Relaxed structures: W2Re2Se7Te

In W2Re2Se7Te, every Re atom was replaced by V, Hf or Ta. Each began in the structure of W2Re2Se7Te, and the atoms and the lattice relaxed within its symmetry.

W2Re2Se7Te (P3m1), spin-polarized, unstable to distortion according to a learned potential, relaxed in PBE+D3(BJ) (VASP):
{"group": "P3m1", "cell": {"a": 3.336, "c": 25.336}, "sites": [["Re", "1b", "1/3", "2/3", 0.127], ["Re", "1b", "1/3", "2/3", 0.621], ["Se", "1b", "1/3", "2/3", 0.3081], ["Se", "1b", "1/3", "2/3", 0.4398], ["Se", "1b", "1/3", "2/3", 0.9467], ["Se", "1c", "2/3", "1/3", 0.0631], ["Se", "1c", "2/3", "1/3", 0.1909], ["Se", "1c", "2/3", "1/3", 0.5571], ["Se", "1c", "2/3", "1/3", 0.685], ["Te", "1b", "1/3", "2/3", 0.806], ["W", "1c", "2/3", "1/3", 0.374], ["W", "1c", "2/3", "1/3", 0.8815]]}

W2Hf2Se7Te (P3m1), held on the lattice of W2Re2Se7Te, relaxed in PBE+D3(BJ) (VASP):
{"group": "P3m1", "cell": {"a": 3.336, "c": 25.333}, "sites": [["Hf", "1b", "1/3", "2/3", 0.1269], ["Hf", "1b", "1/3", "2/3", 0.6209], ["Se", "1b", "1/3", "2/3", 0.3081], ["Se", "1b", "1/3", "2/3", 0.439], ["Se", "1b", "1/3", "2/3", 0.9467], ["Se", "1c", "2/3", "1/3", 0.0574], ["Se", "1c", "2/3", "1/3", 0.1965], ["Se", "1c", "2/3", "1/3", 0.5515], ["Se", "1c", "2/3", "1/3", 0.6907], ["Te", "1b", "1/3", "2/3", 0.8067], ["W", "1c", "2/3", "1/3", 0.3735], ["W", "1c", "2/3", "1/3", 0.8821]]}
